Relaxed structures: ZnO

A uniaxial stress strained ZnO along [110]. Positive strain is tensile. The atoms and the rest of the lattice relaxed, so that the only stress is the imposed one.

ZnO (F-43m), -1.2% uniaxial strain along [110], relaxed in PBE+D3(BJ) (VASP):
{"group": "Imm2", "cell": {"a": 3.21, "b": 3.243, "c": 4.642}, "sites": [["O", "2b", 0, 0.5, 0.7512], ["Zn", "2a", 0, 0, 0.9988]]}

ZnO (F-43m), -1.2% uniaxial strain along [110], relaxed in r2SCAN (VASP):
{"group": "Imm2", "cell": {"a": 3.187, "b": 3.222, "c": 4.608}, "sites": [["O", "2b", 0, 0.5, 0.7514], ["Zn", "2a", 0, 0, 0.9986]]}

ZnO (F-43m), -1.2% uniaxial strain along [110], relaxed in LDA (CP2K):
{"group": "Imm2", "cell": {"a": 3.154, "b": 3.187, "c": 4.562}, "sites": [["O", "2b", 0, 0.5, 0.7512], ["Zn", "2a", 0, 0, 0.9988]]}

ZnO (F-43m), +1.2% uniaxial strain along [110], relaxed in PBE+D3(BJ) (VASP):
{"group": "Imm2", "cell": {"a": 3.255, "b": 3.288, "c": 4.544}, "sites": [["O", "2b", 0, 0.5, 0.2488], ["Zn", "2a", 0, 0, 0.0012]]}

ZnO (F-43m), +1.2% uniaxial strain along [110], relaxed in r2SCAN (VASP):
{"group": "Imm2", "cell": {"a": 3.23, "b": 3.265, "c": 4.515}, "sites": [["O", "2b", 0, 0.5, 0.2487], ["Zn", "2a", 0, 0, 0.0013]]}

ZnO (F-43m), +1.2% uniaxial strain along [110], relaxed in LDA (CP2K):
{"group": "Imm2", "cell": {"a": 3.198, "b": 3.231, "c": 4.464}, "sites": [["O", "2b", 0, 0.5, 0.2488], ["Zn", "2a", 0, 0, 0.0012]]}

ZnO (F-43m), +2.4% uniaxial strain along [110], relaxed in PBE+D3(BJ) (VASP):
{"group": "Imm2", "cell": {"a": 3.262, "b": 3.327, "c": 4.491}, "sites": [["O", "2b", 0, 0.5, 0.2476], ["Zn", "2a", 0, 0, 0.0024]]}

ZnO (F-43m), +2.4% uniaxial strain along [110], relaxed in r2SCAN (VASP):
{"group": "Imm2", "cell": {"a": 3.236, "b": 3.303, "c": 4.462}, "sites": [["O", "2b", 0, 0.5, 0.2473], ["Zn", "2a", 0, 0, 0.0027]]}

ZnO (F-43m), +2.4% uniaxial strain along [110], relaxed in LDA (CP2K):
{"group": "Imm2", "cell": {"a": 3.204, "b": 3.269, "c": 4.412}, "sites": [["O", "2b", 0, 0.5, 0.2475], ["Zn", "2a", 0, 0, 0.0025]]}

ZnO (F-43m), +2.4% uniaxial strain along [110], other dimensions held, relaxed in PBE+D3(BJ) (VASP):
{"group": "Imm2", "cell": {"a": 3.249, "b": 3.327, "c": 4.594}, "sites": [["O", "2b", 0, 0.5, 0.2473], ["Zn", "2a", 0, 0, 0.0027]]}

ZnO (F-43m), +2.4% uniaxial strain along [110], other dimensions held, relaxed in r2SCAN (VASP):
{"group": "Imm2", "cell": {"a": 3.226, "b": 3.303, "c": 4.562}, "sites": [["O", "2b", 0, 0.5, 0.2473], ["Zn", "2a", 0, 0, 0.0027]]}

ZnO (F-43m), +2.4% uniaxial strain along [110], other dimensions held, relaxed in LDA (CP2K):
{"group": "Imm2", "cell": {"a": 3.192, "b": 3.269, "c": 4.515}, "sites": [["O", "2b", 0, 0.5, 0.2473], ["Zn", "2a", 0, 0, 0.0027]]}
